Relaxed structures: FeCoPd4Ni5

Biaxial strain was applied to FeCoPd4Ni5 in the (001) plane. Positive strain is tensile. Indices refer to the conventional cell of the ordered crystal (Cm). The atoms and the rest of the lattice relaxed, so that the only stress is the imposed one.

FeCoPd4Ni5 (Cm), spin-polarized, relaxed in PBEsol:
{"group": "Cm", "cell": {"a": 13.099, "b": 3.648, "c": 5.79, "beta": 105.33}, "sites": [["Co", "2a", 0.4141, 0.5, 0.5465], ["Fe", "2a", 0.0855, 0, 0.4528], ["Ni", "2a", 0.0452, 0.5, 0.7101], ["Ni", "2a", 0.227, 0.5, 0.6252], ["Ni", "2a", 0.2738, 0, 0.3769], ["Ni", "2a", 0.4543, 0, 0.2896], ["Ni", "2a", 0.4997, 0.5, 0.9999], ["Pd", "2a", 0.1297, 0.5, 0.1865], ["Pd", "2a", 0.178, 0, 0.8919], ["Pd", "2a", 0.3219, 0.5, 0.1075], ["Pd", "2a", 0.3708, 0, 0.8132]]}

FeCoPd4Ni5 (Cm), -3% biaxial strain in the (001) plane, spin-polarized, relaxed in PBEsol:
{"group": "Cm", "cell": {"a": 12.706, "b": 3.538, "c": 5.994, "beta": 105.19}, "sites": [["Co", "2a", 0.4117, 0.5, 0.544], ["Fe", "2a", 0.0876, 0, 0.4552], ["Ni", "2a", 0.0435, 0.5, 0.7053], ["Ni", "2a", 0.2248, 0.5, 0.6212], ["Ni", "2a", 0.2759, 0, 0.381], ["Ni", "2a", 0.4561, 0, 0.2941], ["Ni", "2a", 0.4999, 0.5, 0.9999], ["Pd", "2a", 0.1314, 0.5, 0.1878], ["Pd", "2a", 0.1764, 0, 0.8895], ["Pd", "2a", 0.3235, 0.5, 0.1098], ["Pd", "2a", 0.3693, 0, 0.8121]]}

FeCoPd4Ni5 (Cm), -3% biaxial strain in the (001) plane, spin-polarized, relaxed in r2SCAN:
{"group": "Cm", "cell": {"a": 12.8, "b": 3.562, "c": 6.069, "beta": 105.17}, "sites": [["Co", "2a", 0.0876, 0, 0.4556], ["Fe", "2a", 0.4124, 0.5, 0.5456], ["Ni", "2a", 0.0003, 0, 0.0011], ["Ni", "2a", 0.0445, 0.5, 0.7046], ["Ni", "2a", 0.2237, 0.5, 0.6181], ["Ni", "2a", 0.2756, 0, 0.3799], ["Ni", "2a", 0.4564, 0, 0.2957], ["Pd", "2a", 0.1303, 0.5, 0.1868], ["Pd", "2a", 0.1763, 0, 0.8882], ["Pd", "2a", 0.3238, 0.5, 0.1116], ["Pd", "2a", 0.3692, 0, 0.8129]]}

FeCoPd4Ni5 (Cm), -1.5% biaxial strain in the (001) plane, spin-polarized, relaxed in PBEsol:
{"group": "Cm", "cell": {"a": 12.903, "b": 3.593, "c": 5.886, "beta": 105.33}, "sites": [["Co", "2a", 0.4129, 0.5, 0.5454], ["Fe", "2a", 0.0866, 0, 0.4539], ["Ni", "2a", 0.0443, 0.5, 0.7081], ["Ni", "2a", 0.2258, 0.5, 0.6233], ["Ni", "2a", 0.275, 0, 0.3789], ["Ni", "2a", 0.4552, 0, 0.2915], ["Ni", "2a", 0.4998, 0.5, 0.9998], ["Pd", "2a", 0.1306, 0.5, 0.1869], ["Pd", "2a", 0.1772, 0, 0.8908], ["Pd", "2a", 0.3227, 0.5, 0.1086], ["Pd", "2a", 0.37, 0, 0.8129]]}

FeCoPd4Ni5 (Cm), -1.5% biaxial strain in the (001) plane, spin-polarized, relaxed in r2SCAN:
{"group": "Cm", "cell": {"a": 12.998, "b": 3.617, "c": 5.951, "beta": 105.37}, "sites": [["Co", "2a", 0.4138, 0.5, 0.5456], ["Fe", "2a", 0.0867, 0, 0.4534], ["Ni", "2a", 0.0444, 0.5, 0.7074], ["Ni", "2a", 0.2254, 0.5, 0.6224], ["Ni", "2a", 0.2752, 0, 0.3797], ["Ni", "2a", 0.4546, 0, 0.2924], ["Ni", "2a", 0.4995, 0.5, 0.9985], ["Pd", "2a", 0.13, 0.5, 0.1863], ["Pd", "2a", 0.1771, 0, 0.89], ["Pd", "2a", 0.3229, 0.5, 0.1106], ["Pd", "2a", 0.3703, 0, 0.8137]]}

FeCoPd4Ni5 (Cm), +1.5% biaxial strain in the (001) plane, spin-polarized, relaxed in PBEsol:
{"group": "Cm", "cell": {"a": 13.296, "b": 3.702, "c": 5.7, "beta": 105.13}, "sites": [["Co", "2a", 0.4155, 0.5, 0.5475], ["Fe", "2a", 0.0844, 0, 0.4518], ["Ni", "2a", 0.0461, 0.5, 0.7113], ["Ni", "2a", 0.2283, 0.5, 0.6269], ["Ni", "2a", 0.2725, 0, 0.3753], ["Ni", "2a", 0.4533, 0, 0.2884], ["Ni", "2a", 0.4995, 0.5, 0.9999], ["Pd", "2a", 0.1288, 0.5, 0.1865], ["Pd", "2a", 0.1787, 0, 0.8928], ["Pd", "2a", 0.3212, 0.5, 0.1067], ["Pd", "2a", 0.3716, 0, 0.8131]]}

FeCoPd4Ni5 (Cm), +1.5% biaxial strain in the (001) plane, spin-polarized, relaxed in r2SCAN:
{"group": "Cm", "cell": {"a": 13.394, "b": 3.727, "c": 5.734, "beta": 104.85}, "sites": [["Co", "2a", 0.0838, 0, 0.4546], ["Fe", "2a", 0.4149, 0.5, 0.547], ["Ni", "2a", 0.0006, 0, 0.0012], ["Ni", "2a", 0.0476, 0.5, 0.7103], ["Ni", "2a", 0.2283, 0.5, 0.6247], ["Ni", "2a", 0.2722, 0, 0.3736], ["Ni", "2a", 0.4531, 0, 0.2881], ["Pd", "2a", 0.1279, 0.5, 0.1882], ["Pd", "2a", 0.1788, 0, 0.8921], ["Pd", "2a", 0.3209, 0.5, 0.107], ["Pd", "2a", 0.372, 0, 0.8133]]}

FeCoPd4Ni5 (Cm), +3% biaxial strain in the (001) plane, spin-polarized, relaxed in PBEsol:
{"group": "Cm", "cell": {"a": 13.493, "b": 3.757, "c": 5.606, "beta": 104.68}, "sites": [["Co", "2a", 0.417, 0.5, 0.5484], ["Fe", "2a", 0.0832, 0, 0.4509], ["Ni", "2a", 0.0471, 0.5, 0.7119], ["Ni", "2a", 0.23, 0.5, 0.628], ["Ni", "2a", 0.2709, 0, 0.374], ["Ni", "2a", 0.4521, 0, 0.2877], ["Ni", "2a", 0.4994, 0.5, 0], ["Pd", "2a", 0.1278, 0.5, 0.1869], ["Pd", "2a", 0.1795, 0, 0.8932], ["Pd", "2a", 0.3204, 0.5, 0.1064], ["Pd", "2a", 0.3725, 0, 0.8125]]}

FeCoPd4Ni5 (Cm), +3% biaxial strain in the (001) plane, spin-polarized, relaxed in r2SCAN:
{"group": "Cm", "cell": {"a": 13.595, "b": 3.782, "c": 5.63, "beta": 104.19}, "sites": [["Co", "2a", 0.4169, 0.5, 0.5452], ["Fe", "2a", 0.0842, 0, 0.4528], ["Ni", "2a", 0.0487, 0.5, 0.7131], ["Ni", "2a", 0.2293, 0.5, 0.6276], ["Ni", "2a", 0.2695, 0, 0.3742], ["Ni", "2a", 0.4513, 0, 0.289], ["Ni", "2a", 0.4996, 0.5, 0.9993], ["Pd", "2a", 0.1271, 0.5, 0.1877], ["Pd", "2a", 0.1801, 0, 0.8937], ["Pd", "2a", 0.3203, 0.5, 0.1068], ["Pd", "2a", 0.3732, 0, 0.8105]]}

FeCoPd4Ni5 (Cm), +3% biaxial strain in the (001) plane, other dimensions held, spin-polarized, relaxed in PBEsol:
{"group": "Cm", "cell": {"a": 13.492, "b": 3.757, "c": 5.803, "beta": 105.76}, "sites": [["Co", "2a", 0.416, 0.5, 0.5476], ["Fe", "2a", 0.0841, 0, 0.4516], ["Ni", "2a", 0.0457, 0.5, 0.7112], ["Ni", "2a", 0.2279, 0.5, 0.6273], ["Ni", "2a", 0.273, 0, 0.375], ["Ni", "2a", 0.4536, 0, 0.2886], ["Ni", "2a", 0.4995, 0.5, 0.9997], ["Pd", "2a", 0.1288, 0.5, 0.1867], ["Pd", "2a", 0.1784, 0, 0.8928], ["Pd", "2a", 0.3215, 0.5, 0.1067], ["Pd", "2a", 0.3716, 0, 0.8128]]}

FeCoPd4Ni5 (Cm), +3% biaxial strain in the (001) plane, other dimensions held, spin-polarized, relaxed in r2SCAN:
{"group": "Cm", "cell": {"a": 13.591, "b": 3.782, "c": 5.858, "beta": 105.77}, "sites": [["Co", "2a", 0.417, 0.5, 0.5457], ["Fe", "2a", 0.0848, 0, 0.4528], ["Ni", "2a", 0.0464, 0.5, 0.7115], ["Ni", "2a", 0.2269, 0.5, 0.6273], ["Ni", "2a", 0.2724, 0, 0.375], ["Ni", "2a", 0.4529, 0, 0.2895], ["Ni", "2a", 0.4993, 0.5, 0.9982], ["Pd", "2a", 0.1281, 0.5, 0.1871], ["Pd", "2a", 0.1786, 0, 0.8933], ["Pd", "2a", 0.3217, 0.5, 0.1085], ["Pd", "2a", 0.3718, 0, 0.8112]]}
